Relaxed structures: K2Mg5Sn3

In K2Mg5Sn3, every K atom was replaced by Na, Rb or Cs. Each began in the structure of K2Mg5Sn3, and the atoms and the lattice relaxed within its symmetry.

Rb2Mg5Sn3 (I4/mmm), held on the lattice of K2Mg5Sn3, relaxed in PBEsol (VASP):
{"group": "I4/mmm", "cell": {"a": 4.937, "c": 23.269}, "sites": [["Mg", "2b", 0, 0, 0.5], ["Mg", "8g", 0, 0.5, 0.0779], ["Rb", "4e", 0, 0, 0.1993], ["Sn", "2a", 0, 0, 0], ["Sn", "4e", 0, 0, 0.3604]]}
